Relaxed structures: VRuGa

In VRuGa, every Ru atom was replaced by Ni, Rh or Ir. Each began in the structure of VRuGa, and the atoms and the lattice relaxed within its symmetry.

VRuGa (I4mm), relaxed in AM05 (VASP):
{"group": "I4mm", "cell": {"a": 2.999, "c": 8.85}, "sites": [["Ga", "2a", 0, 0, 0.3269], ["Ru", "2a", 0, 0, 0.652], ["V", "2a", 0, 0, 0.9998]]}

VRuGa (I4mm), relaxed in r2SCAN+rVV10 (our DFT code):
{"group": "I4mm", "cell": {"a": 3.006, "c": 8.889}, "sites": [["Ga", "2a", 0, 0, 0.327], ["Ru", "2a", 0, 0, 0.6517], ["V", "2a", 0, 0, 0.0001]]}

VRuGa (I4mm), relaxed in HSE03 (our DFT code):
{"group": "I4mm", "cell": {"a": 2.986, "c": 9.047}, "sites": [["Ga", "2a", 0, 0, 0.3271], ["Ru", "2a", 0, 0, 0.6498], ["V", "2a", 0, 0, 0.0018]]}

VNiGa (I4mm), relaxed in HSE03 (our DFT code):
{"group": "I4mm", "cell": {"a": 2.654, "c": 10.541}, "sites": [["Ga", "2a", 0, 0, 0.3184], ["Ni", "2a", 0, 0, 0.6626], ["V", "2a", 0, 0, 0.9977]]}

VNiGa (I4mm), relaxed in HSE06 (our DFT code):
{"group": "I4mm", "cell": {"a": 2.65, "c": 10.541}, "sites": [["Ga", "2a", 0, 0, 0.3184], ["Ni", "2a", 0, 0, 0.6628], ["V", "2a", 0, 0, 0.9975]]}

VRhGa (I4mm), relaxed in PBEsol (our DFT code):
{"group": "I4mm", "cell": {"a": 2.834, "c": 9.991}, "sites": [["Ga", "2a", 0, 0, 0.3247], ["Rh", "2a", 0, 0, 0.6589], ["V", "2a", 0, 0, 0.9951]]}

VRhGa (I4mm), relaxed in r2SCAN+rVV10 (our DFT code):
{"group": "I4mm", "cell": {"a": 2.828, "c": 10.077}, "sites": [["Ga", "2a", 0, 0, 0.324], ["Rh", "2a", 0, 0, 0.6599], ["V", "2a", 0, 0, 0.9948]]}

VRhGa (I4mm), relaxed in HSE03 (our DFT code):
{"group": "I4mm", "cell": {"a": 2.797, "c": 10.346}, "sites": [["Ga", "2a", 0, 0, 0.3231], ["Rh", "2a", 0, 0, 0.66], ["V", "2a", 0, 0, 0.9956]]}

VRhGa (I4mm), relaxed in HSE06 (our DFT code):
{"group": "I4mm", "cell": {"a": 2.794, "c": 10.338}, "sites": [["Ga", "2a", 0, 0, 0.323], ["Rh", "2a", 0, 0, 0.6602], ["V", "2a", 0, 0, 0.9955]]}

VIrGa (I4mm), relaxed in PBEsol (our DFT code):
{"group": "I4mm", "cell": {"a": 2.818, "c": 10.269}, "sites": [["Ga", "2a", 0, 0, 0.3261], ["Ir", "2a", 0, 0, 0.6568], ["V", "2a", 0, 0, 0.9958]]}

VIrGa (I4mm), relaxed in AM05 (VASP):
{"group": "I4mm", "cell": {"a": 2.819, "c": 10.229}, "sites": [["Ga", "2a", 0, 0, 0.326], ["Ir", "2a", 0, 0, 0.6571], ["V", "2a", 0, 0, 0.9956]]}

VIrGa (I4mm), relaxed in r2SCAN+rVV10 (our DFT code):
{"group": "I4mm", "cell": {"a": 2.82, "c": 10.283}, "sites": [["Ga", "2a", 0, 0, 0.3253], ["Ir", "2a", 0, 0, 0.658], ["V", "2a", 0, 0, 0.9954]]}

VIrGa (I4mm), relaxed in TM (VASP):
{"group": "I4mm", "cell": {"a": 2.827, "c": 10.267}, "sites": [["Ga", "2a", 0, 0, 0.3259], ["Ir", "2a", 0, 0, 0.6581], ["V", "2a", 0, 0, 0.9947]]}

VIrGa (I4mm), relaxed in HSE03 (our DFT code):
{"group": "I4mm", "cell": {"a": 2.808, "c": 10.431}, "sites": [["Ga", "2a", 0, 0, 0.3247], ["Ir", "2a", 0, 0, 0.6574], ["V", "2a", 0, 0, 0.9966]]}

VIrGa (I4mm), relaxed in HSE06 (our DFT code):
{"group": "I4mm", "cell": {"a": 2.807, "c": 10.406}, "sites": [["Ga", "2a", 0, 0, 0.3246], ["Ir", "2a", 0, 0, 0.6577], ["V", "2a", 0, 0, 0.9964]]}

VNiGa (I4mm), held on the lattice of VRuGa, relaxed in r2SCAN (our DFT code):
{"group": "I4mm", "cell": {"a": 3.013, "c": 8.923}, "sites": [["Ga", "2a", 0, 0, 0.3154], ["Ni", "2a", 0, 0, 0.6632], ["V", "2a", 0, 0, 0.0001]]}

VNiGa (I4mm), held on the lattice of VRuGa, relaxed in PBEsol (our DFT code):
{"group": "I4mm", "cell": {"a": 3.003, "c": 8.854}, "sites": [["Ga", "2a", 0, 0, 0.316], ["Ni", "2a", 0, 0, 0.6625], ["V", "2a", 0, 0, 0.0002]]}

VNiGa (I4mm), held on the lattice of VRuGa, relaxed in r2SCAN+rVV10 (our DFT code):
{"group": "I4mm", "cell": {"a": 3.006, "c": 8.889}, "sites": [["Ga", "2a", 0, 0, 0.3154], ["Ni", "2a", 0, 0, 0.6633], ["V", "2a", 0, 0, 0]]}

VNiGa (I4mm), held on the lattice of VRuGa, relaxed in HSE03 (our DFT code):
{"group": "I4mm", "cell": {"a": 2.986, "c": 9.047}, "sites": [["Ga", "2a", 0, 0, 0.3147], ["Ni", "2a", 0, 0, 0.6645], ["V", "2a", 0, 0, 0.9995]]}

VNiGa (I4mm), held on the lattice of VRuGa, relaxed in HSE06 (our DFT code):
{"group": "I4mm", "cell": {"a": 2.981, "c": 9.055}, "sites": [["Ga", "2a", 0, 0, 0.3146], ["Ni", "2a", 0, 0, 0.6649], ["V", "2a", 0, 0, 0.9993]]}
